Relaxed structures: In6GaAs7

In In6GaAs7, one As atom in 14 (site 3 of 4) was replaced by Ge or Te. All runs used one cell of 28 atoms, in which the atoms and the lattice relaxed.

In6GaAs7 (P1), relaxed in r2SCAN (VASP):
28
Lattice="6.754 -3.0223 -0.0004 5.4031 3.0234 9.4578 -6.7543 -9.0676 -0.0005" pbc="T T T"
As 0 -11.175 -0.001
As 0 -5.13 0
In -2.005 -6.685 0.697
In 4.749 -3.662 0.697
As 2.69 -8.205 1.347
As 2.69 -2.16 1.348
In 0.655 -9.712 2.093
In 0.655 -3.667 2.094
As -1.336 -8.125 2.816
As 5.418 -5.102 2.816
In 3.385 -6.699 3.398
In 3.385 -0.655 3.398
As 1.259 -5.284 4.1
As 8.013 -2.261 4.1
Ga -0.676 -6.698 4.729
Ga 6.078 -3.676 4.729
As 4.145 -8.307 5.356
As 4.145 -2.262 5.357
In 2.017 -3.677 6.058
In 8.771 -0.655 6.058
As -0.015 -8.126 6.642
As 6.739 -5.103 6.642
In 4.746 -6.689 7.362
In 4.746 -0.644 7.363
As 2.713 -5.182 8.109
As 9.467 -2.159 8.109
In 0.653 -6.684 8.759
In 7.407 -3.661 8.759

In6GaAs7 (P1), relaxed in PBEsol (VASP):
28
Lattice="6.7381 -3.0161 -0.0014 5.3892 3.0176 9.4344 -6.7384 -9.049 -0.0001" pbc="T T T"
As 0 -11.151 -0.001
As 0 -5.119 0
In -2.001 -6.672 0.694
In 4.738 -3.655 0.694
As 2.684 -8.189 1.344
As 2.684 -2.156 1.345
In 0.654 -9.691 2.089
In 0.654 -3.659 2.089
As -1.333 -8.11 2.807
As 5.405 -5.093 2.806
In 3.377 -6.685 3.388
In 3.377 -0.652 3.389
As 1.258 -5.271 4.09
As 7.996 -2.255 4.09
Ga -0.674 -6.684 4.716
Ga 6.064 -3.668 4.716
As 4.133 -8.289 5.342
As 4.133 -2.257 5.343
In 2.011 -3.668 6.045
In 8.749 -0.652 6.044
As -0.015 -8.109 6.627
As 6.723 -5.093 6.626
In 4.734 -6.675 7.342
In 4.734 -0.643 7.342
As 2.706 -5.173 8.089
As 9.444 -2.156 8.089
In 0.649 -6.67 8.739
In 7.387 -3.654 8.738

In6GaAs7 (P1), relaxed in N12 (VASP):
28
Lattice="6.7273 -3.0108 -0.001 5.3811 3.0123 9.4167 -6.7271 -9.0322 -0.0011" pbc="T T T"
As 0.002 -11.136 -0.002
As 0.002 -5.115 -0.001
In -1.998 -6.658 0.693
In 4.729 -3.647 0.693
As 2.681 -8.174 1.342
As 2.681 -2.152 1.343
In 0.651 -9.672 2.08
In 0.651 -3.651 2.081
As -1.332 -8.095 2.799
As 5.395 -5.085 2.8
In 3.372 -6.674 3.382
In 3.372 -0.653 3.383
As 1.257 -5.259 4.079
As 7.985 -2.249 4.079
Ga -0.672 -6.671 4.707
Ga 6.055 -3.66 4.707
As 4.127 -8.271 5.335
As 4.127 -2.249 5.336
In 2.009 -3.662 6.03
In 8.736 -0.651 6.031
As -0.014 -8.097 6.616
As 6.713 -5.086 6.616
In 4.725 -6.661 7.334
In 4.725 -0.64 7.335
As 2.701 -5.16 8.073
As 9.428 -2.149 8.073
In 0.654 -6.659 8.721
In 7.381 -3.648 8.721

Ge substituting for As (site 3 of 4) in In6GaAs7 (P1), 1 in 14, relaxed in r2SCAN (VASP):
28
Lattice="6.7256 -3.0163 -0.0078 5.3764 3.0314 9.4796 -6.7446 -9.0913 0.0128" pbc="T T T"
As -0.03 -11.2 0.022
In -2.026 -6.69 0.707
In 4.715 -3.677 0.692
Ge 2.657 -8.201 1.36
As 2.67 -2.157 1.351
In 0.689 -9.725 2.101
In 0.634 -3.676 2.1
As -1.347 -8.145 2.822
As 5.384 -5.093 2.826
In 3.355 -6.718 3.375
In 3.368 -0.651 3.408
As 1.243 -5.282 4.119
As 7.961 -2.257 4.112
Ga -0.692 -6.707 4.737
Ga 6.041 -3.679 4.744
As 4.118 -8.292 5.37
As 4.113 -2.258 5.378
In 8.746 -0.631 6.046
In 1.989 -3.683 6.088
As -0.034 -8.136 6.659
As 6.687 -5.095 6.659
In 4.723 -6.708 7.398
In 4.725 -0.636 7.385
As 2.688 -5.194 8.135
As 9.407 -2.139 8.104
In 0.625 -6.697 8.788
In 7.399 -3.699 8.8
As 5.369 -2.115 9.476

Ge substituting for As (site 3 of 4) in In6GaAs7 (P1), 1 in 14, relaxed in PBEsol (VASP):
28
Lattice="6.7097 -3.0138 -0.0129 5.3498 3.0142 9.4551 -6.719 -9.0623 0.0245" pbc="T T T"
As -0.019 -11.167 0.029
In -2.014 -6.671 0.712
In 4.704 -3.671 0.688
As 2.664 -2.156 1.345
Ge 2.656 -8.186 1.356
In 0.687 -9.699 2.112
In 0.635 -3.67 2.097
As -1.34 -8.125 2.819
As 5.37 -5.09 2.812
In 3.345 -6.703 3.373
In 3.355 -0.653 3.398
As 1.243 -5.271 4.112
As 7.938 -2.261 4.097
Ga -0.688 -6.692 4.733
Ga 6.019 -3.678 4.732
As 4.108 -8.276 5.357
As 4.094 -2.258 5.363
In 8.717 -0.638 6.029
In 1.979 -3.677 6.081
As 6.666 -5.091 6.645
As -0.032 -8.119 6.652
In 4.706 -6.698 7.385
In 4.706 -0.643 7.365
As 2.678 -5.188 8.12
As 9.377 -2.147 8.078
In 0.618 -6.685 8.777
In 7.371 -3.698 8.781
As 5.349 -2.119 9.451

Ge substituting for As (site 3 of 4) in In6GaAs7 (P1), 1 in 14, relaxed in N12 (VASP):
28
Lattice="6.7033 -3.0102 -0.0122 5.3457 3.0106 9.4433 -6.7117 -9.0496 0.0226" pbc="T T T"
As -0.015 -11.159 0.023
In -2.006 -6.668 0.708
In 4.699 -3.663 0.688
As 2.662 -2.152 1.345
Ge 2.652 -8.172 1.354
In 0.683 -9.697 2.105
In 0.631 -3.66 2.091
As -1.337 -8.115 2.815
As 5.363 -5.082 2.807
In 3.343 -6.691 3.379
In 3.354 -0.655 3.395
As 1.24 -5.258 4.103
As 7.934 -2.259 4.092
Ga -0.687 -6.68 4.729
Ga 6.016 -3.674 4.727
As 4.104 -8.263 5.356
As 4.094 -2.252 5.359
In 8.708 -0.638 6.021
In 1.982 -3.672 6.067
As -0.032 -8.111 6.644
As 6.662 -5.09 6.636
In 4.699 -6.685 7.381
In 4.699 -0.64 7.361
As 2.673 -5.178 8.105
As 9.37 -2.138 8.068
In 0.624 -6.679 8.762
In 7.367 -3.686 8.759
As 5.344 -2.116 9.44

Te substituting for As (site 3 of 4) in In6GaAs7 (P1), 1 in 14, relaxed in r2SCAN (VASP):
28
Lattice="6.7991 -3.0429 0.0239 5.4634 3.0217 9.5756 -6.8125 -9.1588 0.0204" pbc="T T T"
In -1.847 -6.905 0.664
In 4.76 -3.7 0.729
Te 2.696 -8.276 1.39
As 2.705 -2.176 1.378
In 0.684 -3.707 2.146
In 0.486 -9.964 2.231
As -1.375 -8.218 2.914
As 5.486 -5.127 2.862
In 3.4 -0.695 3.455
In 3.475 -6.645 3.652
As 1.252 -5.317 4.187
As 8.078 -2.31 4.224
Ga -0.651 -6.786 4.832
Ga 6.118 -3.724 4.817
As 4.177 -2.291 5.434
As 4.196 -8.405 5.48
In 2.05 -3.714 6.157
In 8.846 -0.639 6.15
As 6.769 -5.185 6.726
As -0.019 -8.218 6.759
In 4.793 -0.67 7.44
In 4.788 -6.792 7.51
As 2.724 -5.278 8.198
As 9.574 -2.159 8.2
In 7.435 -3.579 8.706
In 0.674 -6.802 8.906
As 5.437 -8.288 9.604
As 5.445 -2.108 9.585

Te substituting for As (site 3 of 4) in In6GaAs7 (P1), 1 in 14, relaxed in PBEsol (VASP):
28
Lattice="6.7834 -3.0345 0.0171 5.4454 3.0226 9.5353 -6.7948 -9.129 0.0127" pbc="T T T"
In -1.849 -6.877 0.652
In 4.749 -3.685 0.717
Te 2.691 -8.252 1.375
As 2.698 -2.17 1.37
In 0.682 -3.693 2.132
In 0.487 -9.924 2.208
As 5.475 -5.111 2.839
As -1.372 -8.186 2.893
In 3.392 -0.686 3.435
In 3.464 -6.621 3.621
As 1.251 -5.295 4.165
As 8.063 -2.3 4.202
Ga -0.651 -6.756 4.803
Ga 6.105 -3.709 4.788
As 4.184 -8.375 5.446
As 4.167 -2.28 5.404
In 2.046 -3.692 6.124
In 8.819 -0.63 6.121
As -0.021 -8.186 6.725
As 6.753 -5.168 6.691
In 4.777 -0.661 7.401
In 4.769 -6.76 7.465
As 2.711 -5.255 8.155
As 9.55 -2.148 8.161
In 7.411 -3.56 8.665
In 0.666 -6.77 8.86
As 5.423 -8.252 9.549
As 5.427 -2.088 9.54

Te substituting for As (site 3 of 4) in In6GaAs7 (P1), 1 in 14, relaxed in N12 (VASP):
28
Lattice="6.7663 -3.0288 0.0264 5.439 3.004 9.5306 -6.7799 -9.1169 0.0228" pbc="T T T"
In -1.84 -6.872 0.662
In 4.728 -3.679 0.729
Te 2.685 -8.241 1.388
As 2.685 -2.161 1.375
In 0.677 -3.69 2.133
In 0.486 -9.916 2.221
As 5.455 -5.107 2.847
As -1.369 -8.183 2.899
In 3.384 -0.692 3.444
In 3.458 -6.622 3.637
As 1.252 -5.288 4.166
As 8.042 -2.294 4.204
Ga -0.643 -6.757 4.81
Ga 6.098 -3.716 4.794
As 4.16 -2.283 5.41
As 4.174 -8.368 5.461
In 2.045 -3.699 6.131
In 8.803 -0.639 6.128
As -0.018 -8.182 6.736
As 6.739 -5.167 6.702
In 4.774 -0.673 7.409
In 4.767 -6.764 7.48
As 2.711 -5.258 8.161
As 9.531 -2.152 8.164
In 7.408 -3.572 8.673
In 0.668 -6.768 8.871
As 5.424 -2.107 9.539
As 5.405 -8.254 9.564
